Relaxed structures: TaSnSe4

In TaSnSe4, every Ta atom was replaced by V or Nb. Each began in the structure of TaSnSe4, and the atoms and the lattice relaxed within its symmetry.

NbSnSe4 (P-3m1), relaxed in PBE+D3(BJ) (VASP):
{"group": "P-3m1", "cell": {"a": 3.647, "c": 12.051}, "sites": [["Nb", "1a", 0, 0, 0], ["Se", "2d", "1/3", "2/3", 0.1316], ["Se", "2d", "1/3", "2/3", 0.6377], ["Sn", "1b", 0, 0, 0.5]]}

VSnSe4 (P-3m1), held on the lattice of TaSnSe4, spin-polarized, relaxed in PBE+D3(BJ) (VASP):
{"group": "P-3m1", "cell": {"a": 3.648, "c": 12.147}, "sites": [["Se", "2d", "1/3", "2/3", 0.1186], ["Se", "2d", "1/3", "2/3", 0.6372], ["Sn", "1b", 0, 0, 0.5], ["V", "1a", 0, 0, 0]]}
